Relaxed structures: BiSb5Te9

A uniaxial stress strained a sheet of BiSb5Te9 along a shortest lattice vector. Positive strain is tensile. The atoms and the rest of the lattice relaxed, so that the only stress is the imposed one.

A sheet of BiSb5Te9, +0.5% uniaxial strain along a shortest lattice vector, relaxed in PBE (VASP):
15
Lattice="-2.1754 -11.2552 0 4.3508 0 0 0 0 20.4308" pbc="T T F"
Te 2.175 -8.765 6.481
Te 0 -5.009 6.505
Te 2.175 -1.263 6.504
Sb 0 -10.006 8.171
Sb 2.175 -6.275 8.185
Sb 0 -2.508 8.203
Te 2.175 -11.239 10.163
Te 0 -7.506 10.175
Te 2.175 -3.768 10.178
Sb 2.175 -8.718 12.187
Sb 0 -5.003 12.18
Bi 2.175 -1.25 12.23
Te 0 -9.897 13.915
Te 2.175 -6.244 13.871
Te 0 -2.59 13.959

A sheet of BiSb5Te9, +1% uniaxial strain along a shortest lattice vector, relaxed in PBE (VASP):
15
Lattice="-2.1862 -11.2418 0 4.3724 0 0 0 0 20.4308" pbc="T T F"
Te 2.186 -8.766 6.488
Te 0 -5.014 6.512
Te 2.186 -1.273 6.511
Sb 0 -10.002 8.175
Sb 2.186 -6.275 8.188
Sb 0 -2.512 8.206
Te 2.186 -11.226 10.162
Te 0 -7.498 10.175
Te 2.186 -3.763 10.178
Sb 2.186 -8.701 12.183
Sb 0 -4.991 12.177
Bi 2.186 -1.241 12.225
Te 0 -9.874 13.908
Te 2.186 -6.225 13.865
Te 0 -2.575 13.951

A sheet of BiSb5Te9, +2% uniaxial strain along a shortest lattice vector, relaxed in PBE (VASP):
15
Lattice="-2.2078 -11.2131 0 4.4157 0 0 0 0 20.4308" pbc="T T F"
Te 2.208 -8.765 6.502
Te 0 -5.024 6.525
Te 2.208 -1.291 6.524
Sb 0 -9.99 8.182
Sb 2.208 -6.273 8.195
Sb 0 -2.52 8.212
Te 2.208 -11.197 10.163
Te 0 -7.478 10.175
Te 2.208 -3.753 10.178
Sb 2.208 -8.665 12.177
Sb 0 -4.965 12.171
Bi 2.208 -1.225 12.219
Te 0 -9.827 13.895
Te 2.208 -6.187 13.851
Te 0 -2.545 13.938

A sheet of BiSb5Te9, +2% uniaxial strain along a shortest lattice vector, other dimensions held, relaxed in PBE (VASP):
15
Lattice="-2.2078 -11.2697 0 4.4157 0 0 0 0 20.4308" pbc="T T F"
Te 2.208 -8.801 6.511
Te 0 -5.039 6.534
Te 2.208 -1.288 6.534
Sb 0 -10.035 8.187
Sb 2.208 -6.298 8.199
Sb 0 -2.527 8.217
Te 2.208 -11.254 10.164
Te 0 -7.516 10.174
Te 2.208 -3.772 10.179
Sb 2.208 -8.714 12.172
Sb 0 -4.996 12.166
Bi 2.208 -1.237 12.214
Te 2.208 -6.228 13.843
Te 0 -9.885 13.885
Te 0 -2.569 13.928
